Computed properties of Ti2CrPt (Fm-3m)

Ti2CrPt was derived from Ti2MoPt (Fm-3m) by replacing Mo by Cr.

Method
PBEsol: plane-wave DFT, gave the structure
PET-OMat-S: machine-learned potential, relaxed for itself
r2SCAN: meta-GGA DFT, relaxed for itself

Computing times, on virtual CPUs of a shared Intel Xeon (Granite Rapids) server
Method | k-points | One run
PBEsol | 11×11×11 | 13 s on 1 CPU
r2SCAN | 11×11×11 | 14 s on 1 CPU
PET-OMat-S | n/a | under 1 s on 1 CPU
One run is the wall time to compute the 4-atom cell from scratch, at fixed geometry with those k-points, plus any analysis of its bands, orbitals and charges, which differs between methods.

The density of states is a broadened average over interpolated bands, and can be 20% or more from the value at the Fermi level itself. The orbitals' densities at the program's own Fermi level add up to more than the PBEsol density of states. Two such values in three are over 10% too low, and some by half. The properties listed below are for a state with no moment on Cr. The Fermi velocity is from interpolated bands, which at times puts it 10 to 20% too low.

Structure
The crystal is cubic (Fm-3m). Its primitive cell in POSCAR format:
Ti2CrPt
1.0
0 3.0479 3.0479
3.0479 0 3.0479
3.0479 3.0479 0
Ti Cr Pt
2 1 1
Direct
0.25 0.25 0.25
0.75 0.75 0.75
0.5 0.5 0.5
0 0 0

Stability
At 0 K, PBEsol finds no imaginary vibration at the zone centre.

Properties
Formation energy (eV/atom): PBEsol gives −0.540, PET-OMat-S gives −0.530, r2SCAN gives −0.523
Volume per atom (Å³): PBEsol gives 14.16, PET-OMat-S gives 14.75, r2SCAN gives 14.48
Bulk modulus (GPa): PBEsol gives 206, PET-OMat-S gives 182, r2SCAN gives 201
Density of states at E_F (states/eV per atom): PBEsol gives 0.31, r2SCAN gives 0.23
Shear modulus (GPa): PBEsol gives 77, PET-OMat-S gives 75, r2SCAN gives 80
Debye temperature from elasticity (K): PBEsol gives 383, PET-OMat-S gives 378, r2SCAN gives 390
Highest phonon at Γ (cm⁻¹): PBEsol gives 282, PET-OMat-S gives 268, r2SCAN gives 282
Mean Fermi velocity (10⁵ m/s): PBEsol gives 3.0, r2SCAN gives 3.0

It has no band gap in PBEsol, and the states at the Fermi level are mainly Ti d and Cr d. With 14×14×14 k-points in place of 11×11×11, PBEsol gives a density of states at E_F of 0.34 states/eV per atom.